Crystal record: Co2PdFe9 (P4/mmm)

Co2PdFe9 was derived from Co2PdNi9 (P4/mmm) by replacing Ni by Fe.

How was it computed?
PBEsol: plane-wave DFT (Quantum ESPRESSO), gave the structure
SevenNet-0: machine-learned potential, relaxed for itself
r2SCAN: meta-GGA DFT (VASP), relaxed for itself

Computing times, on virtual CPUs of a shared Intel Xeon server
Method | k-points | One run
PBEsol (Quantum ESPRESSO) | 10×10×3 | 5.7 min on 16 CPUs
r2SCAN (VASP) | 10×10×3 | not given
SCAN+rVV10 (VASP) | 10×10×3 | not given
SevenNet-0 | n/a | under 1 s on 1 CPU
PBEsol+DMFT (w2dynamics) | 8×8×4 | not given
One run is the wall time to compute the 12-atom cell from scratch, at fixed geometry with those k-points, plus any analysis of its bands, orbitals and charges, which differs between methods. DMFT's k-points and times are for primitive cells, which can have fewer atoms, and one run covers its bands and all the iterations of its loop.

The cell's proportions changed by 40% as it relaxed. The spins were started parallel, and another order may lie lower.

Where are the atoms?
data_Co2PdFe9
_symmetry_space_group_name_H-M 'P4/mmm'
_symmetry_Int_Tables_number 123
_cell_length_a 4.012
_cell_length_b 4.012
_cell_length_c 8.562
_cell_angle_alpha 90
_cell_angle_beta 90
_cell_angle_gamma 90
loop_
_atom_site_label
_atom_site_fract_x
_atom_site_fract_y
_atom_site_fract_z
Co1 0 0 0.3375
Fe1 0.5 0.5 0
Fe2 0 0.5 0.5
Fe3 0.5 0.5 0.3375
Fe4 0 0.5 0.1785
Pd1 0 0 0

What does the calculation predict?
Property | Method and value
Formation energy (eV/atom) | PBEsol gives 0.013, SevenNet-0 gives −0.087, r2SCAN gives −0.092
Spin moment per atom (μB) | PBEsol gives 2.27, r2SCAN gives 2.41
Volume per atom (Å³) | PBEsol gives 11.49, SevenNet-0 gives 12.07, r2SCAN gives 11.93
Bulk modulus (GPa) | SevenNet-0 gives 240

It has no band gap in PBEsol, and the states at the Fermi level are mainly Fe d. Dynamical mean-field theory (PBEsol+DMFT in w2dynamics; U = 7.3 eV and J = 0.88 eV on Co d; U = 6.6 eV and J = 0.82 eV on Fe d; U = 5.1 eV and J = 0.7 eV on Pd d) describes the paramagnet at 600 K. Such results depend on U and J. The paramagnet is a bad metal, in which d electrons of Fe scatter too strongly to form quasiparticles, so it has no mass enhancement. It has unscreened d moments of up to 2.2 μB.

What is known of its stability?
At 0 K, SevenNet-0 finds it unstable, with imaginary vibration in a supercell of 48 atoms (down to 39i cm⁻¹).